Relaxed structures: HfTi3O8

One point defect at a time was put into HfTi3O8: O vacancy (site 1 of 8); O vacancy (site 4 of 8); Hf interstitial. The perfect cell has 36 atoms. Its lattice was held, and the atoms relaxed.

A neutral O vacancy (site 1 of 8) in HfTi3O8 (Cm), 36-atom cell, spin-polarized, relaxed in PBEsol:
35
Lattice="-2.7777 0 7.11 -5.261 -5.7514 -0.0314 5.261 -5.7514 0.0314" pbc="T T T"
Ti 0.023 -7.866 0
Ti 0.023 -3.637 0
O -3.54 -5.751 0.607
O 1.923 -7.838 0.68
O 1.923 -3.665 0.68
O -5.685 -5.751 1.829
O -0.302 -7.592 1.888
O -0.302 -3.911 1.888
Hf -3.687 -5.751 2.608
Hf 1.628 -7.694 2.689
Hf 1.628 -3.809 2.689
O 2.064 -5.751 2.826
O -3.157 -7.639 2.882
O -3.157 -3.863 2.882
O -1.668 -9.563 3.436
O -1.663 -5.751 3.437
O -1.668 -1.94 3.436
Ti -1.348 -7.642 3.621
Ti 3.879 -5.751 3.558
Ti -1.348 -3.86 3.621
O -4.884 -5.751 4.248
O 0.479 -7.773 4.373
O 0.479 -3.73 4.373
O -7.116 -5.751 5.406
O -1.715 -7.602 5.515
O -1.715 -3.901 5.515
Ti -5.326 -5.751 6.124
Ti 0.205 -7.615 6.248
Ti 0.205 -3.888 6.248
O 0.391 -5.751 6.347
O -4.435 -7.331 6.447
O -4.435 -4.172 6.447
O -3.182 -9.588 6.942
O -3.182 -1.915 6.942
Ti 2.299 -5.751 7.094

A neutral O vacancy (site 4 of 8) in HfTi3O8 (Cm), 36-atom cell, relaxed in PBEsol:
35
Lattice="-2.7777 0 7.11 -5.261 -5.7514 -0.0314 5.261 -5.7514 0.0314" pbc="T T T"
O -3.401 -5.751 0.629
O 1.841 -7.536 0.664
O 1.841 -3.967 0.664
O -0.343 -7.662 1.902
O -5.58 -5.751 1.87
O -0.343 -3.841 1.902
Hf -3.615 -5.751 2.634
Hf 1.621 -7.598 2.672
Hf 1.621 -3.905 2.672
O -3.181 -7.718 2.833
O -3.181 -3.785 2.833
O -1.701 -9.653 3.419
O -1.701 -1.85 3.419
O -1.684 -5.751 3.457
Ti -1.393 -7.698 3.609
Ti -6.563 -5.751 3.589
Ti -1.393 -3.805 3.609
O 0.456 -7.574 4.336
O -4.738 -5.751 4.333
O 0.456 -3.929 4.336
O -1.725 -7.734 5.486
O -6.969 -5.751 5.465
O -1.725 -3.769 5.486
Ti 0.193 -7.648 6.238
Ti -5.063 -5.751 6.203
Ti 0.193 -3.854 6.238
O -4.682 -7.685 6.362
O 0.613 -5.751 6.379
O -4.682 -3.818 6.362
O -3.229 -5.751 6.922
O -3.228 -9.586 6.951
O -3.228 -1.917 6.951
Ti -2.854 -7.671 7.094
Ti 2.436 -5.751 7.12
Ti -2.854 -3.832 7.094
